Relaxed structures: Hf3CrAl2C2

One point defect at a time was put into Hf3CrAl2C2: Al vacancy (12-fold site); O interstitial; N interstitial. The perfect cell has 32 atoms. Its lattice was held, and the atoms relaxed.

Hf3CrAl2C2 (P3m1), spin-polarized, relaxed in r2SCAN:
{"group": "P3m1", "cell": {"a": 3.201, "c": 13.939}, "sites": [["Al", "1a", 0, 0, 0.2451], ["Al", "1c", "2/3", "1/3", 0.7651], ["C", "1b", "1/3", "2/3", 0.5044], ["C", "1b", "1/3", "2/3", 0.9823], ["Cr", "1a", 0, 0, 0.917], ["Hf", "1a", 0, 0, 0.5958], ["Hf", "1c", "2/3", "1/3", 0.0763], ["Hf", "1c", "2/3", "1/3", 0.414]]}

Hf3CrAl2C2 (P3m1), spin-polarized, relaxed in PBEsol:
{"group": "P3m1", "cell": {"a": 3.163, "c": 13.73}, "sites": [["Al", "1a", 0, 0, 0.2437], ["Al", "1c", "2/3", "1/3", 0.7697], ["C", "1b", "1/3", "2/3", 0.5064], ["C", "1b", "1/3", "2/3", 0.9797], ["Cr", "1a", 0, 0, 0.9137], ["Hf", "1a", 0, 0, 0.5997], ["Hf", "1c", "2/3", "1/3", 0.072], ["Hf", "1c", "2/3", "1/3", 0.415]]}

Hf3CrAl2C2 (P3m1), spin-polarized, relaxed in r2SCAN+rVV10:
{"group": "P3m1", "cell": {"a": 3.193, "c": 13.906}, "sites": [["Al", "1a", 0, 0, 0.2451], ["Al", "1c", "2/3", "1/3", 0.7653], ["C", "1b", "1/3", "2/3", 0.5045], ["C", "1b", "1/3", "2/3", 0.982], ["Cr", "1a", 0, 0, 0.9166], ["Hf", "1a", 0, 0, 0.5962], ["Hf", "1c", "2/3", "1/3", 0.0763], ["Hf", "1c", "2/3", "1/3", 0.4139]]}

A neutral Al vacancy (12-fold site) in Hf3CrAl2C2 (P3m1), 32-atom cell, spin-polarized, relaxed in r2SCAN:
{"group": "P3m1", "cell": {"a": 6.403, "c": 13.939}, "sites": [["Al", "1b", "1/3", "2/3", 0.235], ["Al", "3d", 0.0222, 0.5111, 0.755], ["Al", "3d", 0.3348, 0.1674, 0.2349], ["C", "1c", "2/3", "1/3", 0.0151], ["C", "1c", "2/3", "1/3", 0.498], ["C", "3d", 0.1661, 0.3322, 0.496], ["C", "3d", 0.1664, 0.3329, 0.0173], ["Cr", "1a", 0, 0, 0.0824], ["Cr", "3d", 0.0009, 0.5005, 0.0822], ["Hf", "1a", 0, 0, 0.4042], ["Hf", "1b", "1/3", "2/3", 0.5857], ["Hf", "1b", "1/3", "2/3", 0.9239], ["Hf", "3d", 0, 0.5, 0.4049], ["Hf", "3d", 0.3333, 0.1667, 0.5868], ["Hf", "3d", 0.3335, 0.1667, 0.9229]]}

A neutral Al vacancy (12-fold site) in Hf3CrAl2C2 (P3m1), 32-atom cell, spin-polarized, relaxed in PBEsol:
{"group": "P3m1", "cell": {"a": 6.326, "c": 13.73}, "sites": [["Al", "1b", "1/3", "2/3", 0.23], ["Al", "3d", 0.0196, 0.5098, 0.7565], ["Al", "3d", 0.3328, 0.1664, 0.2299], ["C", "1c", "2/3", "1/3", 0.0186], ["C", "1c", "2/3", "1/3", 0.4956], ["C", "3d", 0.1663, 0.3326, 0.4945], ["C", "3d", 0.1667, 0.3334, 0.0196], ["Cr", "1a", 0, 0, 0.0847], ["Cr", "3d", 0.0011, 0.5006, 0.0851], ["Hf", "1a", 0, 0, 0.4012], ["Hf", "1b", "1/3", "2/3", 0.5854], ["Hf", "1b", "1/3", "2/3", 0.9278], ["Hf", "3d", 0, 0.5, 0.4012], ["Hf", "3d", 0.3336, 0.1668, 0.9272], ["Hf", "3d", 0.3344, 0.1672, 0.5864]]}

A neutral Al vacancy (12-fold site) in Hf3CrAl2C2 (P3m1), 32-atom cell, spin-polarized, relaxed in r2SCAN+rVV10:
{"group": "P3m1", "cell": {"a": 6.385, "c": 13.906}, "sites": [["Al", "1b", "1/3", "2/3", 0.2347], ["Al", "3d", 0.0211, 0.5106, 0.755], ["Al", "3d", 0.3348, 0.1674, 0.2346], ["C", "1c", "2/3", "1/3", 0.0153], ["C", "1c", "2/3", "1/3", 0.498], ["C", "3d", 0.1661, 0.3322, 0.4959], ["C", "3d", 0.1664, 0.3328, 0.0175], ["Cr", "1a", 0, 0, 0.0827], ["Cr", "3d", 0.0008, 0.5004, 0.0825], ["Hf", "1a", 0, 0, 0.4039], ["Hf", "1b", "1/3", "2/3", 0.5859], ["Hf", "1b", "1/3", "2/3", 0.9238], ["Hf", "3d", 0.3331, 0.1665, 0.587], ["Hf", "3d", 0.3332, 0.1666, 0.9226], ["Hf", "3d", 0.5, 0, 0.4046]]}

A neutral O interstitial in Hf3CrAl2C2 (P3m1), 32-atom cell, spin-polarized, relaxed in r2SCAN:
{"group": "P3m1", "cell": {"a": 6.403, "c": 13.939}, "sites": [["Al", "1a", 0, 0, 0.2326], ["Al", "1c", "2/3", "1/3", 0.7531], ["Al", "3d", 0.0013, 0.5007, 0.2328], ["Al", "3d", 0.1758, 0.3515, 0.7531], ["C", "1b", "1/3", "2/3", 0.0166], ["C", "1b", "1/3", "2/3", 0.4933], ["C", "3d", 0.3305, 0.1652, 0.0156], ["C", "3d", 0.3317, 0.1658, 0.4938], ["Cr", "1c", "2/3", "1/3", 0.081], ["Cr", "3d", 0.1651, 0.3301, 0.0806], ["Hf", "1a", 0, 0, 0.5899], ["Hf", "1a", 0, 0, 0.9154], ["Hf", "1c", "2/3", "1/3", 0.4026], ["Hf", "3d", 0.0002, 0.5001, 0.9226], ["Hf", "3d", 0.1664, 0.3328, 0.4026], ["Hf", "3d", 0.5, 0.0001, 0.5837], ["O", "1a", 0, 0, 0.7532]]}

A neutral O interstitial in Hf3CrAl2C2 (P3m1), 32-atom cell, spin-polarized, relaxed in PBEsol:
{"group": "P3m1", "cell": {"a": 6.326, "c": 13.73}, "sites": [["Al", "1a", 0, 0, 0.2292], ["Al", "1c", "2/3", "1/3", 0.7539], ["Al", "3d", 0.1776, 0.3552, 0.7538], ["Al", "3d", 0.5003, 0.0006, 0.2293], ["C", "1b", "1/3", "2/3", 0.0195], ["C", "1b", "1/3", "2/3", 0.4916], ["C", "3d", 0.3295, 0.1648, 0.0179], ["C", "3d", 0.3316, 0.1658, 0.4922], ["Cr", "1c", "2/3", "1/3", 0.0841], ["Cr", "3d", 0.165, 0.33, 0.0837], ["Hf", "1a", 0, 0, 0.5894], ["Hf", "1a", 0, 0, 0.9171], ["Hf", "1c", "2/3", "1/3", 0.3994], ["Hf", "3d", 0, 0.5, 0.583], ["Hf", "3d", 0.0002, 0.5001, 0.9253], ["Hf", "3d", 0.1664, 0.3328, 0.3993], ["O", "1a", 0, 0, 0.7544]]}

A neutral O interstitial in Hf3CrAl2C2 (P3m1), 32-atom cell, spin-polarized, relaxed in r2SCAN+rVV10:
{"group": "P3m1", "cell": {"a": 6.385, "c": 13.906}, "sites": [["Al", "1a", 0, 0, 0.2324], ["Al", "1c", "2/3", "1/3", 0.7531], ["Al", "3d", 0.0012, 0.5006, 0.2326], ["Al", "3d", 0.1761, 0.3521, 0.7532], ["C", "1b", "1/3", "2/3", 0.017], ["C", "1b", "1/3", "2/3", 0.4931], ["C", "3d", 0.3304, 0.1652, 0.0159], ["C", "3d", 0.3316, 0.1658, 0.4936], ["Cr", "1c", "2/3", "1/3", 0.0814], ["Cr", "3d", 0.1651, 0.3302, 0.081], ["Hf", "1a", 0, 0, 0.59], ["Hf", "1a", 0, 0, 0.9153], ["Hf", "1c", "2/3", "1/3", 0.4022], ["Hf", "3d", 0.0002, 0.5001, 0.9226], ["Hf", "3d", 0.1664, 0.3328, 0.4022], ["Hf", "3d", 0.5, 0, 0.5838], ["O", "1a", 0, 0, 0.7532]]}

A neutral N interstitial in Hf3CrAl2C2 (P3m1), 32-atom cell, spin-polarized, relaxed in r2SCAN:
{"group": "P3m1", "cell": {"a": 6.403, "c": 13.939}, "sites": [["Al", "1a", 0, 0, 0.7503], ["Al", "1b", "1/3", "2/3", 0.2317], ["Al", "3d", 0.3474, 0.1737, 0.2302], ["Al", "3d", 0.5007, 0.0014, 0.7507], ["C", "1c", "2/3", "1/3", 0.0124], ["C", "1c", "2/3", "1/3", 0.4916], ["C", "3d", 0.166, 0.3321, 0.4904], ["C", "3d", 0.1664, 0.3329, 0.015], ["Cr", "1a", 0, 0, 0.0844], ["Cr", "3d", 0.5019, 0.0038, 0.0788], ["Hf", "1a", 0, 0, 0.3892], ["Hf", "1b", "1/3", "2/3", 0.5813], ["Hf", "1b", "1/3", "2/3", 0.9207], ["Hf", "3d", 0, 0.5, 0.4003], ["Hf", "3d", 0.3313, 0.1656, 0.5809], ["Hf", "3d", 0.3315, 0.1657, 0.9199], ["N", "1a", 0, 0, 0.2261]]}

A neutral N interstitial in Hf3CrAl2C2 (P3m1), 32-atom cell, spin-polarized, relaxed in PBEsol:
{"group": "P3m1", "cell": {"a": 6.326, "c": 13.73}, "sites": [["Al", "1a", 0, 0, 0.752], ["Al", "1b", "1/3", "2/3", 0.2258], ["Al", "3d", 0.0022, 0.5011, 0.752], ["Al", "3d", 0.3548, 0.1774, 0.226], ["C", "1c", "2/3", "1/3", 0.0158], ["C", "1c", "2/3", "1/3", 0.4906], ["C", "3d", 0.1656, 0.3312, 0.0174], ["C", "3d", 0.1662, 0.3324, 0.4884], ["Cr", "1a", 0, 0, 0.0854], ["Cr", "3d", 0.5011, 0.0021, 0.0816], ["Hf", "1a", 0, 0, 0.3867], ["Hf", "1b", "1/3", "2/3", 0.5806], ["Hf", "1b", "1/3", "2/3", 0.9253], ["Hf", "3d", 0.3314, 0.1657, 0.5803], ["Hf", "3d", 0.333, 0.1665, 0.9241], ["Hf", "3d", 0.5003, 0.0007, 0.3969], ["N", "1a", 0, 0, 0.2238]]}

A neutral N interstitial in Hf3CrAl2C2 (P3m1), 32-atom cell, spin-polarized, relaxed in r2SCAN+rVV10:
{"group": "P3m1", "cell": {"a": 6.385, "c": 13.906}, "sites": [["Al", "1a", 0, 0, 0.7504], ["Al", "1b", "1/3", "2/3", 0.2313], ["Al", "3d", 0.3483, 0.1741, 0.23], ["Al", "3d", 0.5006, 0.0013, 0.7507], ["C", "1c", "2/3", "1/3", 0.0127], ["C", "1c", "2/3", "1/3", 0.4916], ["C", "3d", 0.166, 0.332, 0.4903], ["C", "3d", 0.1664, 0.3329, 0.0153], ["Cr", "1a", 0, 0, 0.0845], ["Cr", "3d", 0.5018, 0.0036, 0.0791], ["Hf", "1a", 0, 0, 0.389], ["Hf", "1b", "1/3", "2/3", 0.5814], ["Hf", "1b", "1/3", "2/3", 0.9206], ["Hf", "3d", 0.3314, 0.1657, 0.5811], ["Hf", "3d", 0.3316, 0.1658, 0.9198], ["Hf", "3d", 0.5, 0, 0.4], ["N", "1a", 0, 0, 0.226]]}
